Monoclinic TaMo3Se5Te3 from first principles

This crystal was derived from TaW3Se5Te3 (Pm; itself made from WSe2 by substitution) by replacing W by Mo.

PBE+D3(BJ): plane-wave DFT (GPAW), gave the structure

Computing times, on virtual CPUs of a shared server
Method | k-points | One run
PBE+D3(BJ) (GPAW) | 6×10×3 | 2.9 min on 8 CPUs
revTPSS (VASP) | 6×10×3 | not given
One run is the wall time to compute the 12-atom cell from scratch, at fixed geometry with those k-points, plus any analysis of its bands, orbitals and charges, which differs between methods.

The density of states is a broadened average over interpolated bands, and can be 20% or more from the value at the Fermi level itself. The orbitals' densities at the program's own Fermi level add up to more than the PBE+D3(BJ) density of states. Two such values in three are over 10% too low, and some by half. A review of the runs doubts the density of states, as the average over energy may be far from the value at the Fermi level itself, and can even change the other way.

Formation energy (eV/atom): PBE+D3(BJ) gives −0.528
Volume per atom (Å³): PBE+D3(BJ) gives 21.66
Density of states within 0.4 eV of E_F (states/eV per atom): PBE+D3(BJ) gives 0.31

It has no band gap in PBE+D3(BJ), and the states at the Fermi level are mainly Mo d and Ta d.

data_TaMo3Se5Te3
_symmetry_space_group_name_H-M 'Pm'
_symmetry_Int_Tables_number 6
_cell_length_a 5.878
_cell_length_b 3.388
_cell_length_c 13.056
_cell_angle_alpha 90
_cell_angle_beta 90
_cell_angle_gamma 90
loop_
_atom_site_label
_atom_site_fract_x
_atom_site_fract_y
_atom_site_fract_z
Se1 0.1656 0 0.3839
Se2 0.3372 0.5 0.6083
Se3 0.6675 0.5 0.3873
Se4 0.8286 0 0.6108
Se5 0.6666 0.5 0.1348
Te1 0.3378 0.5 0.8824
Te2 0.166 0 0.1194
Te3 0.8296 0 0.8808
Ta1 0.167 0 0.7334
Mo1 0.3384 0.5 0.2615
Mo2 0.6675 0.5 0.7361
Mo3 0.8282 0 0.2612